Relaxed structures: MgPbSnS3

In MgPbSnS3, one Sn atom in 8 (site 1 of 2) was replaced by Al or Ag. All runs used one cell of 48 atoms, in which the atoms and the lattice relaxed.

MgPbSnS3 (P3m1), relaxed in r2SCAN (our DFT code):
{"group": "P3m1", "cell": {"a": 3.989, "c": 20.0}, "sites": [["Mg", "1a", 0, 0, 0.4953], ["Mg", "1b", "1/3", "2/3", 0.1691], ["Pb", "1b", "1/3", "2/3", 0.6586], ["Pb", "1c", "2/3", "1/3", 0.3321], ["S", "1a", 0, 0, 0.2377], ["S", "1a", 0, 0, 0.7502], ["S", "1b", "1/3", "2/3", 0.4254], ["S", "1b", "1/3", "2/3", 0.9228], ["S", "1c", "2/3", "1/3", 0.0985], ["S", "1c", "2/3", "1/3", 0.5642], ["Sn", "1a", 0, 0, 0.0095], ["Sn", "1c", "2/3", "1/3", 0.8364]]}

MgPbSnS3 (P3m1), relaxed in PBEsol (our DFT code):
{"group": "P3m1", "cell": {"a": 3.958, "c": 19.757}, "sites": [["Mg", "1a", 0, 0, 0.4953], ["Mg", "1b", "1/3", "2/3", 0.1689], ["Pb", "1b", "1/3", "2/3", 0.6588], ["Pb", "1c", "2/3", "1/3", 0.332], ["S", "1a", 0, 0, 0.2378], ["S", "1a", 0, 0, 0.7505], ["S", "1b", "1/3", "2/3", 0.4253], ["S", "1b", "1/3", "2/3", 0.9229], ["S", "1c", "2/3", "1/3", 0.0982], ["S", "1c", "2/3", "1/3", 0.5645], ["Sn", "1a", 0, 0, 0.0093], ["Sn", "1c", "2/3", "1/3", 0.8365]]}

MgPbSnS3 (P3m1), relaxed in r2SCAN+rVV10+SOC (our DFT code):
{"group": "P3m1", "cell": {"a": 3.965, "c": 19.929}, "sites": [["Mg", "1a", 0, 0, 0.5045], ["Mg", "1c", "2/3", "1/3", 0.8308], ["Pb", "1b", "1/3", "2/3", 0.6678], ["Pb", "1c", "2/3", "1/3", 0.3411], ["S", "1a", 0, 0, 0.2493], ["S", "1a", 0, 0, 0.7626], ["S", "1b", "1/3", "2/3", 0.436], ["S", "1b", "1/3", "2/3", 0.9017], ["S", "1c", "2/3", "1/3", 0.0773], ["S", "1c", "2/3", "1/3", 0.5745], ["Sn", "1a", 0, 0, 0.9907], ["Sn", "1b", "1/3", "2/3", 0.1637]]}

MgPbSnS3 (P3m1), relaxed in HSE06 (our DFT code):
{"group": "P3m1", "cell": {"a": 3.992, "c": 19.91}, "sites": [["Mg", "1a", 0, 0, 0.4953], ["Mg", "1c", "2/3", "1/3", 0.1693], ["Pb", "1b", "1/3", "2/3", 0.3322], ["Pb", "1c", "2/3", "1/3", 0.6583], ["S", "1a", 0, 0, 0.2381], ["S", "1a", 0, 0, 0.7498], ["S", "1b", "1/3", "2/3", 0.0986], ["S", "1b", "1/3", "2/3", 0.5643], ["S", "1c", "2/3", "1/3", 0.4252], ["S", "1c", "2/3", "1/3", 0.9228], ["Sn", "1a", 0, 0, 0.0099], ["Sn", "1b", "1/3", "2/3", 0.8363]]}

MgPbSnS3 (P3m1), relaxed in LDA (CP2K):
{"group": "P3m1", "cell": {"a": 3.935, "c": 19.479}, "sites": [["Mg", "1a", 0, 0, 0.4958], ["Mg", "1c", "2/3", "1/3", 0.1696], ["Pb", "1b", "1/3", "2/3", 0.3325], ["Pb", "1c", "2/3", "1/3", 0.6591], ["S", "1a", 0, 0, 0.2394], ["S", "1a", 0, 0, 0.7494], ["S", "1b", "1/3", "2/3", 0.0976], ["S", "1b", "1/3", "2/3", 0.5659], ["S", "1c", "2/3", "1/3", 0.4246], ["S", "1c", "2/3", "1/3", 0.9221], ["Sn", "1a", 0, 0, 0.0085], ["Sn", "1b", "1/3", "2/3", 0.8355]]}

Al substituting for Sn (site 1 of 2) in MgPbSnS3 (P3m1), 1 in 8, relaxed in r2SCAN (our DFT code):
{"group": "P3m1", "cell": {"a": 7.761, "c": 20.943}, "sites": [["Al", "1a", 0, 0, 0.9762], ["Mg", "1a", 0, 0, 0.5114], ["Mg", "1b", "1/3", "2/3", 0.8316], ["Mg", "3d", 0.3267, 0.1633, 0.8289], ["Mg", "3d", 0.5017, 0.0034, 0.5107], ["Pb", "1b", "1/3", "2/3", 0.3487], ["Pb", "1c", "2/3", "1/3", 0.6752], ["Pb", "3d", 0.1685, 0.337, 0.6687], ["Pb", "3d", 0.3376, 0.1688, 0.3496], ["S", "1a", 0, 0, 0.2764], ["S", "1a", 0, 0, 0.7514], ["S", "1b", "1/3", "2/3", 0.101], ["S", "1b", "1/3", "2/3", 0.5699], ["S", "1c", "2/3", "1/3", 0.4518], ["S", "1c", "2/3", "1/3", 0.9086], ["S", "3d", 0.0001, 0.5001, 0.241], ["S", "3d", 0.1486, 0.2971, 0.8968], ["S", "3d", 0.1645, 0.329, 0.4387], ["S", "3d", 0.2967, 0.1484, 0.0447], ["S", "3d", 0.3281, 0.164, 0.5805], ["S", "3d", 0.5012, 0.0024, 0.7665], ["Sn", "1c", "2/3", "1/3", 0.172], ["Sn", "3d", 0.0067, 0.5034, 0.9854], ["Sn", "3d", 0.1621, 0.3243, 0.1637]]}

Al substituting for Sn (site 1 of 2) in MgPbSnS3 (P3m1), 1 in 8, relaxed in PBEsol (our DFT code):
{"group": "P3m1", "cell": {"a": 7.745, "c": 20.318}, "sites": [["Al", "1a", 0, 0, 0.9811], ["Mg", "1a", 0, 0, 0.5076], ["Mg", "1b", "1/3", "2/3", 0.8314], ["Mg", "3d", 0.3289, 0.1644, 0.8309], ["Mg", "3d", 0.5004, 0.0008, 0.5073], ["Pb", "1b", "1/3", "2/3", 0.343], ["Pb", "1c", "2/3", "1/3", 0.6712], ["Pb", "3d", 0.168, 0.3361, 0.6691], ["Pb", "3d", 0.337, 0.1685, 0.3446], ["S", "1a", 0, 0, 0.2664], ["S", "1a", 0, 0, 0.7564], ["S", "1b", "1/3", "2/3", 0.0929], ["S", "1b", "1/3", "2/3", 0.5725], ["S", "1c", "2/3", "1/3", 0.446], ["S", "1c", "2/3", "1/3", 0.908], ["S", "3d", 0.0002, 0.5001, 0.7677], ["S", "3d", 0.1484, 0.2968, 0.9032], ["S", "3d", 0.1655, 0.331, 0.4374], ["S", "3d", 0.2969, 0.1484, 0.0532], ["S", "3d", 0.331, 0.1655, 0.5794], ["S", "3d", 0.5004, 0.0009, 0.2423], ["Sn", "1c", "2/3", "1/3", 0.1683], ["Sn", "3d", 0.0048, 0.5024, 0.9886], ["Sn", "3d", 0.1602, 0.3204, 0.1612]]}

Al substituting for Sn (site 1 of 2) in MgPbSnS3 (P3m1), 1 in 8, relaxed in r2SCAN+rVV10+SOC (our DFT code):
{"group": "P3m1", "cell": {"a": 7.703, "c": 20.906}, "sites": [["Al", "1a", 0, 0, 0.9762], ["Mg", "1a", 0, 0, 0.5108], ["Mg", "1b", "1/3", "2/3", 0.8321], ["Mg", "3d", 0.3289, 0.1645, 0.8293], ["Mg", "3d", 0.501, 0.002, 0.5107], ["Pb", "1b", "1/3", "2/3", 0.345], ["Pb", "1c", "2/3", "1/3", 0.6752], ["Pb", "3d", 0.1686, 0.3373, 0.6689], ["Pb", "3d", 0.3391, 0.1695, 0.3504], ["S", "1a", 0, 0, 0.2774], ["S", "1a", 0, 0, 0.7518], ["S", "1b", "1/3", "2/3", 0.1006], ["S", "1b", "1/3", "2/3", 0.5695], ["S", "1c", "2/3", "1/3", 0.4529], ["S", "1c", "2/3", "1/3", 0.909], ["S", "3d", 0.1487, 0.2975, 0.8975], ["S", "3d", 0.1635, 0.3271, 0.4386], ["S", "3d", 0.2981, 0.149, 0.0455], ["S", "3d", 0.3279, 0.164, 0.581], ["S", "3d", 0.5007, 0.0015, 0.2382], ["S", "3d", 0.5011, 0.0023, 0.7672], ["Sn", "1c", "2/3", "1/3", 0.1685], ["Sn", "3d", 0.0093, 0.5046, 0.986], ["Sn", "3d", 0.161, 0.3219, 0.1636]]}

Al substituting for Sn (site 1 of 2) in MgPbSnS3 (P3m1), 1 in 8, relaxed in HSE06 (our DFT code):
{"group": "P3m1", "cell": {"a": 7.761, "c": 20.838}, "sites": [["Al", "1a", 0, 0, 0.9762], ["Mg", "1a", 0, 0, 0.5113], ["Mg", "1b", "1/3", "2/3", 0.8315], ["Mg", "3d", 0.3268, 0.1634, 0.8293], ["Mg", "3d", 0.5018, 0.0036, 0.5105], ["Pb", "1b", "1/3", "2/3", 0.349], ["Pb", "1c", "2/3", "1/3", 0.6755], ["Pb", "3d", 0.1682, 0.3364, 0.6686], ["Pb", "3d", 0.3366, 0.1683, 0.3492], ["S", "1a", 0, 0, 0.2757], ["S", "1a", 0, 0, 0.751], ["S", "1b", "1/3", "2/3", 0.1008], ["S", "1b", "1/3", "2/3", 0.5696], ["S", "1c", "2/3", "1/3", 0.4515], ["S", "1c", "2/3", "1/3", 0.9089], ["S", "3d", 0.0001, 0.5001, 0.2412], ["S", "3d", 0.148, 0.2961, 0.8972], ["S", "3d", 0.1645, 0.329, 0.438], ["S", "3d", 0.2962, 0.1481, 0.0453], ["S", "3d", 0.328, 0.164, 0.5807], ["S", "3d", 0.5012, 0.0024, 0.7665], ["Sn", "1c", "2/3", "1/3", 0.1721], ["Sn", "3d", 0.0064, 0.5032, 0.9857], ["Sn", "3d", 0.1618, 0.3236, 0.1635]]}

Al substituting for Sn (site 1 of 2) in MgPbSnS3 (P3m1), 1 in 8, relaxed in LDA (CP2K):
{"group": "P3m1", "cell": {"a": 7.726, "c": 19.955}, "sites": [["Al", "1a", 0, 0, 0.9829], ["Mg", "1a", 0, 0, 0.5074], ["Mg", "1b", "1/3", "2/3", 0.8316], ["Mg", "3d", 0.3298, 0.1649, 0.8301], ["Mg", "3d", 0.5004, 0.0008, 0.5072], ["Pb", "1b", "1/3", "2/3", 0.3435], ["Pb", "1c", "2/3", "1/3", 0.6706], ["Pb", "3d", 0.1676, 0.3352, 0.6689], ["Pb", "3d", 0.3346, 0.1673, 0.3439], ["S", "1a", 0, 0, 0.2649], ["S", "1a", 0, 0, 0.7556], ["S", "1b", "1/3", "2/3", 0.0904], ["S", "1b", "1/3", "2/3", 0.574], ["S", "1c", "2/3", "1/3", 0.4434], ["S", "1c", "2/3", "1/3", 0.9069], ["S", "3d", 0.0006, 0.5003, 0.7657], ["S", "3d", 0.149, 0.2979, 0.9041], ["S", "3d", 0.166, 0.3319, 0.4364], ["S", "3d", 0.2967, 0.1484, 0.0552], ["S", "3d", 0.3316, 0.1658, 0.5799], ["S", "3d", 0.5008, 0.0016, 0.2441], ["Sn", "1c", "2/3", "1/3", 0.1691], ["Sn", "3d", 0.0019, 0.501, 0.9893], ["Sn", "3d", 0.1618, 0.3237, 0.1619]]}

Ag substituting for Sn (site 1 of 2) in MgPbSnS3 (P3m1), 1 in 8, relaxed in r2SCAN (our DFT code):
{"group": "P3m1", "cell": {"a": 7.908, "c": 20.029}, "sites": [["Ag", "1a", 0, 0, 0.9866], ["Mg", "1a", 0, 0, 0.504], ["Mg", "1b", "1/3", "2/3", 0.8329], ["Mg", "3d", 0.0006, 0.5003, 0.5043], ["Mg", "3d", 0.3315, 0.1657, 0.8321], ["Pb", "1b", "1/3", "2/3", 0.3405], ["Pb", "1c", "2/3", "1/3", 0.6686], ["Pb", "3d", 0.1667, 0.3335, 0.6686], ["Pb", "3d", 0.335, 0.1675, 0.3397], ["S", "1a", 0, 0, 0.2446], ["S", "1a", 0, 0, 0.7667], ["S", "1b", "1/3", "2/3", 0.0721], ["S", "1b", "1/3", "2/3", 0.5773], ["S", "1c", "2/3", "1/3", 0.4342], ["S", "1c", "2/3", "1/3", 0.8995], ["S", "3d", 0.0015, 0.5008, 0.7635], ["S", "3d", 0.167, 0.334, 0.4371], ["S", "3d", 0.1684, 0.3368, 0.9057], ["S", "3d", 0.3246, 0.1623, 0.079], ["S", "3d", 0.3348, 0.1674, 0.575], ["S", "3d", 0.5005, 0.001, 0.2507], ["Sn", "1c", "2/3", "1/3", 0.1601], ["Sn", "3d", 0.0029, 0.5015, 0.9887], ["Sn", "3d", 0.1643, 0.3286, 0.1598]]}

Ag substituting for Sn (site 1 of 2) in MgPbSnS3 (P3m1), 1 in 8, relaxed in PBEsol (our DFT code):
{"group": "P3m1", "cell": {"a": 7.849, "c": 19.755}, "sites": [["Ag", "1a", 0, 0, 0.986], ["Mg", "1a", 0, 0, 0.5047], ["Mg", "1b", "1/3", "2/3", 0.8345], ["Mg", "3d", 0.3295, 0.1647, 0.8334], ["Mg", "3d", 0.5001, 0.0002, 0.5047], ["Pb", "1b", "1/3", "2/3", 0.3398], ["Pb", "1c", "2/3", "1/3", 0.6702], ["Pb", "3d", 0.1669, 0.3339, 0.6691], ["Pb", "3d", 0.3355, 0.1677, 0.3397], ["S", "1a", 0, 0, 0.2488], ["S", "1a", 0, 0, 0.7645], ["S", "1b", "1/3", "2/3", 0.0764], ["S", "1b", "1/3", "2/3", 0.5755], ["S", "1c", "2/3", "1/3", 0.4358], ["S", "1c", "2/3", "1/3", 0.9023], ["S", "3d", 0.0001, 0.5001, 0.7641], ["S", "3d", 0.0003, 0.5001, 0.2479], ["S", "3d", 0.1661, 0.3323, 0.9056], ["S", "3d", 0.1665, 0.3331, 0.4353], ["S", "3d", 0.3242, 0.1621, 0.0755], ["S", "3d", 0.3332, 0.1666, 0.5753], ["Sn", "1c", "2/3", "1/3", 0.1576], ["Sn", "3d", 0.0008, 0.5004, 0.9902], ["Sn", "3d", 0.1648, 0.3296, 0.1606]]}

Ag substituting for Sn (site 1 of 2) in MgPbSnS3 (P3m1), 1 in 8, relaxed in r2SCAN+rVV10+SOC (our DFT code):
{"group": "P3m1", "cell": {"a": 7.862, "c": 19.945}, "sites": [["Ag", "1a", 0, 0, 0.9872], ["Mg", "1a", 0, 0, 0.504], ["Mg", "1b", "1/3", "2/3", 0.8333], ["Mg", "3d", 0.0001, 0.5001, 0.5042], ["Mg", "3d", 0.3306, 0.1653, 0.8324], ["Pb", "1b", "1/3", "2/3", 0.34], ["Pb", "1c", "2/3", "1/3", 0.6692], ["Pb", "3d", 0.1668, 0.3336, 0.6686], ["Pb", "3d", 0.3353, 0.1676, 0.3394], ["S", "1a", 0, 0, 0.2458], ["S", "1a", 0, 0, 0.7663], ["S", "1b", "1/3", "2/3", 0.0741], ["S", "1b", "1/3", "2/3", 0.5765], ["S", "1c", "2/3", "1/3", 0.4352], ["S", "1c", "2/3", "1/3", 0.9008], ["S", "3d", 0.0009, 0.5004, 0.7641], ["S", "3d", 0.1669, 0.3338, 0.4367], ["S", "3d", 0.1678, 0.3356, 0.9057], ["S", "3d", 0.3246, 0.1623, 0.078], ["S", "3d", 0.3341, 0.1671, 0.575], ["S", "3d", 0.5002, 0.0004, 0.2491], ["Sn", "1c", "2/3", "1/3", 0.1591], ["Sn", "3d", 0.0022, 0.5011, 0.9893], ["Sn", "3d", 0.1646, 0.3292, 0.1603]]}

Ag substituting for Sn (site 1 of 2) in MgPbSnS3 (P3m1), 1 in 8, relaxed in LDA (CP2K):
{"group": "P3m1", "cell": {"a": 7.802, "c": 19.491}, "sites": [["Ag", "1a", 0, 0, 0.9872], ["Mg", "1a", 0, 0, 0.504], ["Mg", "1b", "1/3", "2/3", 0.8346], ["Mg", "3d", 0.3301, 0.165, 0.8323], ["Mg", "3d", 0.5002, 0.0005, 0.5041], ["Pb", "1b", "1/3", "2/3", 0.3393], ["Pb", "1c", "2/3", "1/3", 0.6697], ["Pb", "3d", 0.167, 0.3339, 0.6685], ["Pb", "3d", 0.3355, 0.1677, 0.3394], ["S", "1a", 0, 0, 0.2501], ["S", "1a", 0, 0, 0.7627], ["S", "1b", "1/3", "2/3", 0.0773], ["S", "1b", "1/3", "2/3", 0.5762], ["S", "1c", "2/3", "1/3", 0.4347], ["S", "1c", "2/3", "1/3", 0.9029], ["S", "3d", 0.0004, 0.5002, 0.7624], ["S", "3d", 0.1657, 0.3313, 0.9062], ["S", "3d", 0.1666, 0.3333, 0.4341], ["S", "3d", 0.3233, 0.1617, 0.0762], ["S", "3d", 0.3332, 0.1666, 0.576], ["S", "3d", 0.5001, 0.0002, 0.2492], ["Sn", "1c", "2/3", "1/3", 0.158], ["Sn", "3d", 0.0011, 0.5005, 0.9909], ["Sn", "3d", 0.1649, 0.3299, 0.1617]]}
